Relaxed structures: TiSiN2O

Films of TiSiN2O with (010) faces were cut to different thicknesses. Each has the bulk's composition, and bare surfaces. Indices refer to the conventional cell of the ordered crystal (Cc). The in-plane lattice was held at the bulk's, and all atoms relaxed.

The (010) surface of TiSiN2O (Cc), 8.7 Å film, relaxed in PBEsol (GPAW):
30
Lattice="5.0946 -0.0011 0 -0.0213 9.571 0 0 0 21.142" pbc="T T F"
O 4.131 4.72 6.389
Ti 3.71 6.5 6.754
N 1.986 6.659 6.961
N 2.043 2.854 7.112
Si 3.551 3.444 7.212
N 4.588 2.735 8.318
N 4.436 6.967 8.391
Si 1.172 3.09 8.537
Ti 1.199 6.411 8.627
O 1.274 4.667 9.078
O 3.936 9.458 9.341
Ti 3.596 1.644 9.606
Si 3.762 7.867 9.729
N 1.759 2.072 9.845
N 2.102 7.472 9.974
N 4.649 7.471 11.168
N 4.306 2.072 11.297
Si 1.214 7.867 11.413
Ti 1.048 1.644 11.536
O 1.389 9.458 11.801
O 3.821 4.666 12.064
Ti 3.747 6.41 12.515
Si 3.72 3.09 12.605
N 2.041 2.736 12.824
N 1.889 6.967 12.751
Si 1.004 3.445 13.93
N 4.59 2.853 14.03
N 4.533 6.658 14.181
Ti 1.163 6.5 14.388
O 1.584 4.72 14.753
